Hexagonal MoRu3Ni2 from first principles

This crystal was modelled from MoRu3Rh2 (P-6m2; itself made from Ru by substitution) by replacing Rh by Ni.

How was it computed?
r2SCAN: meta-GGA DFT (VASP), gave the structure
PET-OMat-S: machine-learned potential, relaxed for itself

Computing times, on virtual CPUs of a shared Intel Xeon server
Method | k-points | One run
r2SCAN (VASP) | 16×16×3 | not given
r2SCAN (GPAW) | 16×16×3 | 1.9 min on 8 CPUs
LAK (VASP) | 16×16×3 | not given
PET-OMat-S | n/a | under 1 s on 1 CPU
One run is the wall time to compute the 6-atom cell from scratch, at fixed geometry with those k-points, plus any analysis of its bands, orbitals and charges, which differs between methods.

The properties listed below are for a state with no moment on Ni. The density of states is a broadened average over interpolated bands, and can be 20% or more from the value at the Fermi level itself.

Where are the atoms?
The crystal is hexagonal, P-6m2 (No. 187), with a = 2.693 Å, c = 12.484 Å. Its sites are Mo 1e (2/3, 1/3, 0); Ru 2g (0, 0, 0.1761), 1b (0, 0, 1/2); Ni 2i (2/3, 1/3, 0.3409).

What is known of its stability?
At 0 K, PET-OMat-S finds no imaginary vibration at the zone centre. In r2SCAN it is unstable against its elements.

What does the calculation predict?
Property | Method and value
Formation energy (eV/atom) | r2SCAN gives 0.175, PET-OMat-S gives 0.124
Volume per atom (Å³) | r2SCAN gives 13.07, PET-OMat-S gives 13.27
Bulk modulus (GPa) | PET-OMat-S gives 249
Density of states at E_F (states/eV per atom) | r2SCAN gives 1.21

It has no band gap in r2SCAN, and the states at the Fermi level are mainly Ru d and Ni d.